Relaxed structures: InGa5Al2N8

One point defect at a time was put into InGa5Al2N8: N vacancy (next to 1 Al, 2 Ga and 1 In); Al interstitial. The perfect cell has 32 atoms. Its lattice was held, and the atoms relaxed.

InGa5Al2N8 (P-4m2), relaxed in r2SCAN:
{"group": "P-4m2", "cell": {"a": 6.406, "c": 4.521}, "sites": [["Al", "2g", 0, 0.5, 0.9954], ["Ga", "1a", 0, 0, 0], ["Ga", "4i", 0.2452, 0.2452, 0.5], ["In", "1b", 0.5, 0.5, 0], ["N", "4j", 0, 0.2539, 0.2388], ["N", "4k", 0.2288, 0.5, 0.7346]]}

InGa5Al2N8 (P-4m2), relaxed in PBEsol:
{"group": "P-4m2", "cell": {"a": 6.405, "c": 4.524}, "sites": [["Al", "2g", 0, 0.5, 0.9961], ["Ga", "1a", 0, 0, 0], ["Ga", "4i", 0.2453, 0.2453, 0.5], ["In", "1b", 0.5, 0.5, 0], ["N", "4j", 0, 0.2536, 0.2392], ["N", "4k", 0.2292, 0.5, 0.7345]]}

InGa5Al2N8 (P-4m2), relaxed in r2SCAN+D4:
{"group": "P-4m2", "cell": {"a": 6.388, "c": 4.508}, "sites": [["Al", "2g", 0, 0.5, 0.9956], ["Ga", "1a", 0, 0, 0], ["Ga", "4i", 0.2452, 0.2452, 0.5], ["In", "1b", 0.5, 0.5, 0], ["N", "4j", 0, 0.2539, 0.2387], ["N", "4k", 0.2288, 0.5, 0.7345]]}

A neutral N vacancy (next to 1 Al, 2 Ga and 1 In) in InGa5Al2N8 (P-4m2), 32-atom cell, relaxed in r2SCAN:
31
Lattice="6.4065 0 4.5211 0 6.4065 4.5211 -6.4065 0 4.5211" pbc="T T T"
Ga 1.565 1.571 2.235
Ga -1.601 1.607 2.269
N 3.175 1.452 3.323
N -3.2 1.528 3.373
N -0.012 1.622 3.435
N -0.012 4.784 3.435
Al -3.221 0.017 4.502
Ga 6.392 0.011 4.519
Al 0.058 3.203 4.461
In -2.914 3.203 4.778
N 1.613 0.012 5.604
N 4.765 0.078 5.586
N 1.423 3.203 5.714
Ga -1.617 1.501 6.735
Ga -1.617 4.906 6.735
Ga 1.582 1.588 6.806
Ga 1.582 4.818 6.806
Ga 4.805 4.799 6.79
N -3.231 4.955 7.844
N -0.031 1.633 7.924
N -0.031 4.773 7.924
N 3.206 4.878 7.894
In -3.195 3.203 9.033
Al 0.024 3.203 9.039
Ga -0.014 6.396 9.041
Al 3.185 6.39 9.023
N -1.642 6.328 10.107
N -4.793 6.395 10.125
N -1.451 3.203 10.225
N 1.52 3.203 10.212
Ga 1.565 4.836 11.277

A neutral N vacancy (next to 1 Al, 2 Ga and 1 In) in InGa5Al2N8 (P-4m2), 32-atom cell, relaxed in PBEsol:
31
Lattice="6.4049 0 4.5242 0 6.4049 4.5242 -6.4049 0 4.5242" pbc="T T T"
Ga 1.565 1.572 2.236
Ga -1.6 1.6 2.268
N 3.176 1.456 3.326
N -3.199 1.528 3.372
N -0.012 1.617 3.431
N -0.012 4.788 3.431
Al -3.22 0.018 4.507
Ga 6.392 0.008 4.521
Al 0.052 3.202 4.456
In -2.92 3.202 4.762
N 1.612 0.012 5.609
N 4.767 0.058 5.593
N 1.418 3.202 5.72
Ga -1.615 1.508 6.757
Ga 1.581 1.588 6.809
Ga 1.581 4.817 6.809
Ga 4.805 4.805 6.792
Ga -1.615 4.897 6.757
N -3.229 4.949 7.85
N -0.031 1.633 7.93
N -0.031 4.772 7.93
N 3.206 4.877 7.896
In -3.202 3.202 9.044
Al 0.025 3.202 9.045
Ga -0.013 6.397 9.045
Al 3.185 6.387 9.032
N -1.638 6.347 10.117
N -4.793 6.393 10.133
N -1.454 3.202 10.232
N 1.525 3.202 10.216
Ga 1.565 4.833 11.285

A neutral N vacancy (next to 1 Al, 2 Ga and 1 In) in InGa5Al2N8 (P-4m2), 32-atom cell, relaxed in r2SCAN+D4:
31
Lattice="6.3885 0 4.5081 0 6.3885 4.5081 -6.3885 0 4.5081" pbc="T T T"
Ga 1.559 1.567 2.229
Ga -1.597 1.603 2.263
N 3.167 1.448 3.311
N -3.191 1.526 3.365
N -0.013 1.619 3.426
N -0.013 4.77 3.426
Al -3.212 0.016 4.489
Ga 6.374 0.012 4.506
Al 0.051 3.194 4.455
In -2.903 3.194 4.768
N 1.608 0.012 5.588
N 4.751 0.08 5.569
N 1.419 3.194 5.698
Ga -1.61 1.499 6.711
Ga -1.61 4.89 6.711
Ga 1.578 1.584 6.787
Ga 1.578 4.804 6.787
Ga 4.792 4.786 6.771
N -3.221 4.94 7.819
N -0.032 1.629 7.9
N -0.032 4.759 7.9
N 3.198 4.863 7.873
In -3.187 3.194 9.007
Al 0.024 3.194 9.012
Ga -0.015 6.377 9.014
Al 3.177 6.373 8.997
N -1.637 6.309 10.077
N -4.78 6.376 10.096
N -1.447 3.194 10.195
N 1.516 3.194 10.181
Ga 1.559 4.822 11.245

A neutral Al interstitial in InGa5Al2N8 (P-4m2), 32-atom cell, relaxed in r2SCAN:
33
Lattice="6.4065 0 4.5211 0 6.4065 4.5211 -6.4065 0 4.5211" pbc="T T T"
Ga 1.455 1.522 2.234
N -3.136 1.42 3.298
N 2.918 1.333 3.408
N -0.084 1.642 3.436
Al 0.049 3.36 4.296
Ga -0.088 0.012 4.538
In -3.13 3.064 4.672
N -1.282 3.811 5.435
N 4.725 0.182 5.497
N 1.366 3.158 5.708
N -4.92 3.226 5.836
Ga -2.109 1.331 6.585
Ga 1.746 1.486 6.743
Ga -1.671 5.126 6.718
Ga 4.815 1.627 6.751
Al -0.387 2.897 6.762
Ga 1.598 4.843 6.767
Ga 4.761 4.778 6.793
N -3.248 4.929 7.808
N -0.056 4.682 7.893
N 3.154 4.817 7.882
N 0.355 1.798 8.091
In -3.179 3.137 8.945
Ga -0.05 0.082 8.952
Al 3.123 6.316 9.015
Al -3.285 6.375 8.995
Al 0.068 3.261 9.233
N -1.742 6.159 10.019
N -4.866 6.361 10.091
N 1.564 6.375 10.081
N -1.502 3.203 10.221
Ga 1.567 4.877 11.266
N 0.004 4.924 12.329

A neutral Al interstitial in InGa5Al2N8 (P-4m2), 32-atom cell, relaxed in PBEsol:
33
Lattice="6.4049 0 4.5242 0 6.4049 4.5242 -6.4049 0 4.5242" pbc="T T T"
Ga 1.449 1.52 2.234
N -3.129 1.423 3.313
N 2.919 1.335 3.402
N -0.081 1.637 3.438
Al 0.049 3.354 4.294
Ga -0.089 0.014 4.542
In -3.137 3.079 4.657
N -1.299 3.795 5.436
N 4.722 0.185 5.503
N 1.365 3.158 5.709
N -4.904 3.222 5.839
Ga -2.08 1.315 6.612
Ga 1.752 1.488 6.749
Ga -1.673 5.123 6.725
Ga 4.815 1.627 6.758
Al -0.382 2.897 6.768
Ga 1.594 4.844 6.766
Ga 4.758 4.774 6.797
N -3.249 4.925 7.812
N -0.058 4.685 7.897
N 3.149 4.821 7.88
N 0.363 1.794 8.101
In -3.176 3.137 8.948
Ga -0.052 0.084 8.96
Al 3.121 6.314 9.024
Al -3.291 6.367 9.001
Al 0.07 3.263 9.241
N -1.746 6.159 10.024
N -4.866 6.363 10.099
N 1.56 6.378 10.09
N -1.505 3.202 10.227
Ga 1.564 4.877 11.274
N -0.001 4.927 12.338

A neutral Al interstitial in InGa5Al2N8 (P-4m2), 32-atom cell, relaxed in r2SCAN+D4:
33
Lattice="6.3885 0 4.5081 0 6.3885 4.5081 -6.3885 0 4.5081" pbc="T T T"
Ga 1.45 1.518 2.227
N -3.126 1.414 3.286
N 2.909 1.328 3.398
N -0.083 1.636 3.43
Al 0.049 3.352 4.281
Ga -0.088 0.01 4.527
In -3.12 3.052 4.659
N -1.278 3.802 5.418
N 4.71 0.185 5.482
N 1.362 3.147 5.687
N -4.905 3.217 5.82
Ga -2.105 1.328 6.564
Ga 1.741 1.483 6.723
Ga 4.803 1.625 6.732
Al -0.386 2.889 6.742
Ga 1.592 4.825 6.747
Ga -1.665 5.113 6.699
Ga 4.748 4.763 6.775
N -3.238 4.916 7.785
N -0.058 4.669 7.873
N 3.143 4.803 7.858
N 0.354 1.792 8.069
Ga -0.051 0.083 8.928
In -3.171 3.128 8.917
Al 3.115 6.296 8.989
Al -3.276 6.358 8.97
Al 0.069 3.253 9.207
N -1.737 6.141 9.991
N -4.851 6.341 10.065
N 1.559 6.358 10.053
N -1.499 3.195 10.189
Ga 1.562 4.864 11.234
N 0.005 4.914 12.293
